Trigonal Hg5ZnSe3Te3 from first principles

Hg5ZnSe3Te3 was built from Cd5ZnSe3Te3 (P3m1; itself made from Cd2SeTe by substitution) by replacing Cd by Hg.

VASP relaxed the cell in r2SCAN, with PBE PAW potentials (Zn, Se, Te, Hg), a 450 eV cutoff, Gaussian smearing of 0.1 eV. A copy was also relaxed with PBEsol (VASP) and the machine-learned potential PET-MAD-S 1.6.

Computing times, on virtual CPUs of a shared Intel Xeon server
Method | k-points | One run
r2SCAN (VASP) | 9×9×2 | not given
r2SCAN (GPAW) | 9×9×2 | 4.5 min on 8 CPUs
PBEsol (VASP) | 9×9×2 | not given
MS1 (VASP) | 9×9×2 | not given
PBE0 (VASP) | 5×5×1 | not given
HSE06 (VASP) | 8×8×2 | not given
PET-MAD-S 1.6 | n/a | under 1 s on 1 CPU
One run is the wall time to compute the 12-atom cell from scratch, at fixed geometry with those k-points, plus any analysis of its bands, orbitals and charges, which differs between methods. HSE06 (VASP) takes its exact exchange from every second k-point along each axis.

data_Hg5ZnSe3Te3
_symmetry_space_group_name_H-M 'P3m1'
_symmetry_Int_Tables_number 156
_cell_length_a 4.453
_cell_length_b 4.453
_cell_length_c 21.962
_cell_angle_alpha 90
_cell_angle_beta 90
_cell_angle_gamma 120
loop_
_atom_site_label
_atom_site_fract_x
_atom_site_fract_y
_atom_site_fract_z
Zn1 0 0 0.4961
Se1 0 0 0.0433
Se2 0 0 0.384
Se3 0 0 0.7029
Hg1 0 0 0.1647
Hg2 0.3333 0.6667 0.0036
Hg3 0.3333 0.6667 0.3438
Hg4 0 0 0.8241
Hg5 0.3333 0.6667 0.6624
Te1 0.3333 0.6667 0.2151
Te2 0.3333 0.6667 0.5334
Te3 0.3333 0.6667 0.8746

At 0 K, PET-MAD-S 1.6 finds no imaginary vibration in a supercell of 48 atoms.

Formation energy (eV/atom): r2SCAN gives −0.267, PBEsol gives −0.202, PET-MAD-S 1.6 gives −0.291
Volume per atom (Å³): r2SCAN gives 31.43, PBEsol gives 30.66, PET-MAD-S 1.6 gives 31.44
Bulk modulus (GPa): PET-MAD-S 1.6 gives 43

It has no band gap in r2SCAN. It has none in HSE06 either. PBE0 typically makes a semiconductor's gap 0.5 eV too wide. The hybrid PBE0 in the program VASP disagrees on the band gap, giving 0.45 eV.